Relaxed structures: CdLa2MnO6

The Cd and La atoms of CdLa2MnO6 were arranged in different patterns on the sites that they share. All patterns used one cell of 20 atoms with 6 of these sites, and the atoms and the lattice relaxed.

CdLa2MnO6 (R-3), spin-polarized, relaxed in HSE06:
{"group": "R-3", "cell": {"a": 5.765, "c": 13.399}, "sites": [["Cd", "3a", 0, 0, 0], ["La", "6c", 0, 0, 0.2581], ["Mn", "3b", 0, 0, 0.5], ["O", "18f", 0.041, 0.4296, 0.2482]]}

CdLa2MnO6 (R3), R3 order with 71% unlike pairs, spin-polarized, relaxed in HSE06:
{"group": "R3", "cell": {"a": 5.831, "c": 13.833}, "sites": [["Cd", "3a", 0, 0, 0.2723], ["La", "3a", 0, 0, 0.7333], ["La", "3a", 0, 0, 0.9971], ["Mn", "3a", 0, 0, 0.4986], ["O", "9b", 0.0228, 0.2776, 0.5807], ["O", "9b", 0.0888, 0.7048, 0.0855]]}

CdLa2MnO6 (R3), R3 order with 71% unlike pairs, spin-polarized, relaxed in PBEsol:
{"group": "R3", "cell": {"a": 5.811, "c": 13.72}, "sites": [["Cd", "3a", 0, 0, 0.27], ["La", "3a", 0, 0, 0.7343], ["La", "3a", 0, 0, 0.9968], ["Mn", "3a", 0, 0, 0.4985], ["O", "9b", 0.0223, 0.2775, 0.581], ["O", "9b", 0.0888, 0.7066, 0.0858]]}

CdLa2MnO6 (R3), R3 order with 71% unlike pairs, spin-polarized, relaxed in r2SCAN:
{"group": "R3", "cell": {"a": 5.848, "c": 13.814}, "sites": [["Cd", "3a", 0, 0, 0.2716], ["La", "3a", 0, 0, 0.7355], ["La", "3a", 0, 0, 0.9972], ["Mn", "3a", 0, 0, 0.4987], ["O", "9b", 0.0228, 0.2783, 0.5803], ["O", "9b", 0.0893, 0.7053, 0.0853]]}

CdLa2MnO6 (R3), R3 order with 57% unlike pairs, spin-polarized, relaxed in PBEsol:
{"group": "R3", "cell": {"a": 5.741, "c": 27.361}, "sites": [["Cd", "3a", 0, 0, 0.0128], ["Cd", "3a", 0, 0, 0.1341], ["La", "3a", 0, 0, 0.3648], ["La", "3a", 0, 0, 0.4924], ["La", "3a", 0, 0, 0.6292], ["La", "3a", 0, 0, 0.8873], ["Mn", "3a", 0, 0, 0.2506], ["Mn", "3a", 0, 0, 0.7478], ["O", "9b", 0.0266, 0.4288, 0.88], ["O", "9b", 0.0294, 0.2701, 0.704], ["O", "9b", 0.0677, 0.681, 0.4532], ["O", "9b", 0.1017, 0.7436, 0.9564]]}

CdLa2MnO6 (R3), R3 order with 57% unlike pairs, spin-polarized, relaxed in r2SCAN:
{"group": "R3", "cell": {"a": 5.777, "c": 27.506}, "sites": [["Cd", "3a", 0, 0, 0.0108], ["Cd", "3a", 0, 0, 0.1342], ["La", "3a", 0, 0, 0.365], ["La", "3a", 0, 0, 0.4922], ["La", "3a", 0, 0, 0.6293], ["La", "3a", 0, 0, 0.8844], ["Mn", "3a", 0, 0, 0.2505], ["Mn", "3a", 0, 0, 0.7482], ["O", "9b", 0.0281, 0.4298, 0.8796], ["O", "9b", 0.0316, 0.2725, 0.7049], ["O", "9b", 0.0689, 0.6792, 0.4542], ["O", "9b", 0.1023, 0.7425, 0.9563]]}

CdLa2MnO6 (R3), R3 order with 43% unlike pairs, spin-polarized, relaxed in HSE06:
{"group": "R3", "cell": {"a": 5.809, "c": 27.078}, "sites": [["Cd", "3a", 0, 0, 0.642], ["Cd", "3a", 0, 0, 0.9958], ["La", "3a", 0, 0, 0.121], ["La", "3a", 0, 0, 0.3641], ["La", "3a", 0, 0, 0.5065], ["La", "3a", 0, 0, 0.8748], ["Mn", "3a", 0, 0, 0.2482], ["Mn", "3a", 0, 0, 0.7512], ["O", "9b", 0.0234, 0.2655, 0.2061], ["O", "9b", 0.027, 0.4236, 0.3793], ["O", "9b", 0.0715, 0.6909, 0.9555], ["O", "9b", 0.1008, 0.7254, 0.458]]}

CdLa2MnO6 (R3), R3 order with 43% unlike pairs, spin-polarized, relaxed in PBEsol:
{"group": "R3", "cell": {"a": 5.798, "c": 26.745}, "sites": [["Cd", "3a", 0, 0, 0.0044], ["Cd", "3a", 0, 0, 0.3581], ["La", "3a", 0, 0, 0.1255], ["La", "3a", 0, 0, 0.4924], ["La", "3a", 0, 0, 0.6348], ["La", "3a", 0, 0, 0.8787], ["Mn", "3a", 0, 0, 0.2489], ["Mn", "3a", 0, 0, 0.7519], ["O", "9b", 0.0229, 0.7365, 0.7112], ["O", "9b", 0.0396, 0.6047, 0.8752], ["O", "9b", 0.089, 0.3581, 0.954], ["O", "9b", 0.0911, 0.4035, 0.4613]]}

CdLa2MnO6 (R3), R3 order with 43% unlike pairs, spin-polarized, relaxed in r2SCAN:
{"group": "R3", "cell": {"a": 5.823, "c": 27.03}, "sites": [["Cd", "3a", 0, 0, 0.0041], ["Cd", "3a", 0, 0, 0.358], ["La", "3a", 0, 0, 0.1242], ["La", "3a", 0, 0, 0.4925], ["La", "3a", 0, 0, 0.6344], ["La", "3a", 0, 0, 0.8789], ["Mn", "3a", 0, 0, 0.249], ["Mn", "3a", 0, 0, 0.7516], ["O", "9b", 0.0247, 0.7371, 0.7113], ["O", "9b", 0.0391, 0.6041, 0.8758], ["O", "9b", 0.091, 0.4029, 0.4608], ["O", "9b", 0.0914, 0.3594, 0.9545]]}
